Relaxed structures: C8H26Al2N4

Hydrostatic pressure was applied to C8H26Al2N4. The atoms and the lattice relaxed at each pressure.

C8H26Al2N4 (P-1), at 1.5 GPa, relaxed in HSE06+D3 (VASP):
{"group": "P-1", "cell": {"a": 5.849, "b": 6.597, "c": 8.335, "alpha": 81.18, "beta": 73.12, "gamma": 78.24}, "sites": [["Al", "2i", 0.4547, 0.9124, 0.8722], ["C", "2i", 0.0743, 0.2488, 0.3402], ["C", "2i", 0.2819, 0.7479, 0.2107], ["C", "2i", 0.2877, 0.3486, 0.8955], ["C", "2i", 0.412, 0.2515, 0.4409], ["H", "2i", 0.0012, 0.589, 0.6336], ["H", "2i", 0.0093, 0.8493, 0.548], ["H", "2i", 0.0105, 0.219, 0.2369], ["H", "2i", 0.1205, 0.2983, 0.9737], ["H", "2i", 0.1208, 0.8584, 0.197], ["H", "2i", 0.181, 0.9193, 0.876], ["H", "2i", 0.2624, 0.5945, 0.1877], ["H", "2i", 0.2726, 0.382, 0.7662], ["H", "2i", 0.2903, 0.739, 0.3406], ["H", "2i", 0.3029, 0.494, 0.9361], ["H", "2i", 0.3388, 0.1569, 0.5587], ["H", "2i", 0.3533, 0.4151, 0.4668], ["H", "2i", 0.3909, 0.7816, 0.5858], ["N", "2i", 0.3335, 0.209, 0.3032], ["N", "2i", 0.4976, 0.1874, 0.9061]]}

C8H26Al2N4 (P-1), at 1.5 GPa, relaxed in r2SCAN+D4 (our DFT code):
{"group": "P-1", "cell": {"a": 5.85, "b": 6.585, "c": 8.31, "alpha": 80.95, "beta": 73.39, "gamma": 78.17}, "sites": [["Al", "2i", 0.4527, 0.9129, 0.8723], ["C", "2i", 0.0767, 0.2494, 0.3404], ["C", "2i", 0.2839, 0.7462, 0.2126], ["C", "2i", 0.2863, 0.3517, 0.8945], ["C", "2i", 0.415, 0.2508, 0.4422], ["H", "2i", 0.0023, 0.4119, 0.3671], ["H", "2i", 0.0065, 0.8491, 0.5474], ["H", "2i", 0.0122, 0.2209, 0.2367], ["H", "2i", 0.1188, 0.3021, 0.9722], ["H", "2i", 0.1226, 0.857, 0.1991], ["H", "2i", 0.179, 0.9195, 0.8764], ["H", "2i", 0.2653, 0.5924, 0.1896], ["H", "2i", 0.2722, 0.3857, 0.7645], ["H", "2i", 0.2948, 0.7365, 0.3425], ["H", "2i", 0.3031, 0.4967, 0.9352], ["H", "2i", 0.3415, 0.1559, 0.5603], ["H", "2i", 0.3554, 0.4148, 0.4674], ["H", "2i", 0.3882, 0.7824, 0.5836], ["N", "2i", 0.3364, 0.2084, 0.3034], ["N", "2i", 0.496, 0.1881, 0.9059]]}

C8H26Al2N4 (P-1), at 3 GPa, relaxed in HSE06+D3 (VASP):
{"group": "P-1", "cell": {"a": 5.714, "b": 6.457, "c": 8.213, "alpha": 80.08, "beta": 71.66, "gamma": 79.67}, "sites": [["Al", "2i", 0.4576, 0.9147, 0.869], ["C", "2i", 0.0568, 0.2447, 0.3379], ["C", "2i", 0.2631, 0.7404, 0.2124], ["C", "2i", 0.2965, 0.358, 0.8888], ["C", "2i", 0.3873, 0.2438, 0.4542], ["H", "2i", 0.0053, 0.2313, 0.2239], ["H", "2i", 0.0167, 0.5946, 0.627], ["H", "2i", 0.0453, 0.8646, 0.5572], ["H", "2i", 0.1047, 0.8572, 0.1992], ["H", "2i", 0.1188, 0.3041, 0.9621], ["H", "2i", 0.1775, 0.9189, 0.8757], ["H", "2i", 0.2359, 0.5884, 0.1853], ["H", "2i", 0.2655, 0.722, 0.3462], ["H", "2i", 0.2974, 0.3986, 0.7542], ["H", "2i", 0.2981, 0.1486, 0.5755], ["H", "2i", 0.3098, 0.5032, 0.9349], ["H", "2i", 0.3316, 0.4107, 0.4765], ["H", "2i", 0.4125, 0.7904, 0.5669], ["N", "2i", 0.3201, 0.2013, 0.3102], ["N", "2i", 0.4974, 0.807, 0.0954]]}

C8H26Al2N4 (P-1), at 4.5 GPa, relaxed in r2SCAN+D4 (our DFT code):
{"group": "P-1", "cell": {"a": 5.618, "b": 6.331, "c": 8.104, "alpha": 79.61, "beta": 71.42, "gamma": 80.27}, "sites": [["Al", "2i", 0.4555, 0.9162, 0.8667], ["C", "2i", 0.0509, 0.2424, 0.3402], ["C", "2i", 0.2552, 0.7352, 0.2138], ["C", "2i", 0.2974, 0.3686, 0.8863], ["C", "2i", 0.3813, 0.241, 0.4638], ["H", "2i", 0.0041, 0.234, 0.2216], ["H", "2i", 0.0219, 0.5954, 0.6224], ["H", "2i", 0.0583, 0.8711, 0.5561], ["H", "2i", 0.0988, 0.8579, 0.2006], ["H", "2i", 0.1142, 0.3129, 0.9562], ["H", "2i", 0.1708, 0.9193, 0.8772], ["H", "2i", 0.2228, 0.5836, 0.1842], ["H", "2i", 0.258, 0.7115, 0.3494], ["H", "2i", 0.2824, 0.1474, 0.5879], ["H", "2i", 0.3068, 0.4151, 0.7484], ["H", "2i", 0.3109, 0.5133, 0.9367], ["H", "2i", 0.3295, 0.4121, 0.4818], ["H", "2i", 0.417, 0.7975, 0.5532], ["N", "2i", 0.3177, 0.1962, 0.3163], ["N", "2i", 0.4976, 0.8023, 0.0953]]}
